Computed properties of V4Co5 (I4/mmm)

The starting structure is a calculated one from the Open Quantum Materials Database.

Method
VASP relaxed the cell in r2SCAN, with PBE PAW potentials (V_sv, Co), a 500 eV cutoff, Gaussian smearing of 0.1 eV. That geometry also served for N12 (VASP). A copy was also relaxed with PBEsol (VASP) and the machine-learned potential PET-OMat-S.

Computing times, on virtual CPUs of a shared Intel Xeon server
Method | k-points | One run
r2SCAN (VASP) | 10×10×10 | not given
r2SCAN (GPAW) | 10×10×10 | 8.4 min on 8 CPUs
PBEsol (VASP) | 10×10×10 | not given
N12 (VASP) | 10×10×10 | not given
PET-OMat-S | n/a | under 1 s on 1 CPU
One run is the wall time to compute the 9-atom cell from scratch, at fixed geometry with those k-points, plus any analysis of its bands, orbitals and charges, which differs between methods.

The properties listed below are for a state with no moment on Co. N12 is a nonseparable gradient functional of the Minnesota family, fitted to molecules and solids. The density of states is a broadened average over interpolated bands, and can be 20% or more from the value at the Fermi level itself.

Structure
The crystal is tetragonal (I4/mmm). Its primitive cell in POSCAR format:
V4Co5
1.0
-3.8156 3.8156 1.7446
3.8156 -3.8156 1.7446
3.8156 3.8156 -1.7446
V Co
4 5
Direct
0 0.3139 0.3139
0 0.6861 0.6861
0.3139 0 0.3139
0.6861 0 0.6861
0 0 0
0.3366 0.3366 0.6731
0.6634 0.6634 0.3269
0.3366 0.6634 0
0.6634 0.3366 0

Properties
Property | r2SCAN | PBEsol | PET-OMat-S | N12
Formation energy (eV/atom) | −0.032 | −0.180 | −0.143 | n/a
Volume per atom (Å³) | 11.29 | 11.12 | 11.54 | n/a
Bulk modulus (GPa) | n/a | n/a | 215 | n/a
Density of states within 0.4 eV of E_F (states/eV per atom) | 1.07 | 1.13 | n/a | 1.23

It has no band gap in r2SCAN, and the states at the Fermi level are mainly Co d and V d.

Stability
At 0 K, PET-OMat-S finds no imaginary vibration in a supercell of 72 atoms.